Relaxed structures: GaSe

In a sheet of GaSe, a fraction x of the Se atoms was replaced by S. Every composition used one cell of 8 atoms with 4 of these sites, and the atoms and the in-plane lattice relaxed.

A sheet of Ga4Se3S, relaxed in PBE (GPAW):
8
Lattice="-5.6579 3.2666 0 -1.8889 -3.2717 0 0 0 17.7773" pbc="T T F"
Se -1.885 1.088 6.43
S -5.659 1.086 6.595
Ga -1.865 -1.104 7.628
Ga -3.792 2.19 7.631
Ga -1.885 -1.093 10.104
Ga -3.777 2.18 10.108
Se -5.66 1.086 11.312
Se -1.887 1.089 11.301

A sheet of Ga2SeS, relaxed in PBE (GPAW):
8
Lattice="-5.5882 3.2264 0 -1.8666 -3.2331 0 0 0 17.7181" pbc="T T F"
Se -1.862 1.075 6.394
S -5.591 1.072 6.571
Ga -1.849 -1.088 7.618
Ga -3.742 2.16 7.623
Ga -1.881 -1.069 10.095
Ga -3.71 2.142 10.1
S -1.863 1.076 11.147
Se -5.589 1.072 11.324

A sheet of Ga4SeS3, relaxed in PBE (GPAW):
8
Lattice="-5.5251 3.1899 0 -1.8445 -3.1947 0 0 0 17.659" pbc="T T F"
S -5.527 1.061 6.493
S -1.842 1.063 6.497
Ga -1.843 -1.066 7.57
Ga -3.685 2.128 7.569
Ga -1.827 -1.075 10.048
Ga -3.699 2.135 10.047
S -5.526 1.061 11.119
Se -1.84 1.062 11.293
